Relaxed structures: ThCr2B6

In ThCr2B6, every Th atom was replaced by Y or La. Each began in the structure of ThCr2B6, and the atoms and the lattice relaxed within its symmetry.

YCr2B6 (Immm), relaxed in PBEsol:
{"group": "Immm", "cell": {"a": 3.049, "b": 6.41, "c": 8.252}, "sites": [["B", "4h", 0, 0.142, 0.5], ["B", "8l", 0, 0.2382, 0.3036], ["Cr", "4j", 0, 0.5, 0.1536], ["Y", "2a", 0, 0, 0]]}

LaCr2B6 (Immm), relaxed in PBEsol:
{"group": "Immm", "cell": {"a": 3.07, "b": 6.565, "c": 8.365}, "sites": [["B", "4h", 0, 0.1367, 0.5], ["B", "8l", 0, 0.2338, 0.3019], ["Cr", "4j", 0, 0.5, 0.1542], ["La", "2a", 0, 0, 0]]}

LaCr2B6 (Immm), held on the lattice of ThCr2B6, relaxed in r2SCAN:
{"group": "Immm", "cell": {"a": 3.106, "b": 6.554, "c": 8.341}, "sites": [["B", "4h", 0, 0.1368, 0.5], ["B", "8l", 0, 0.2338, 0.3019], ["Cr", "4j", 0, 0.5, 0.1538], ["La", "2a", 0, 0, 0]]}

LaCr2B6 (Immm), held on the lattice of ThCr2B6, relaxed in PBEsol:
{"group": "Immm", "cell": {"a": 3.09, "b": 6.501, "c": 8.314}, "sites": [["B", "4h", 0, 0.1373, 0.5], ["B", "8l", 0, 0.2341, 0.3018], ["Cr", "4j", 0, 0.5, 0.1536], ["La", "2a", 0, 0, 0]]}
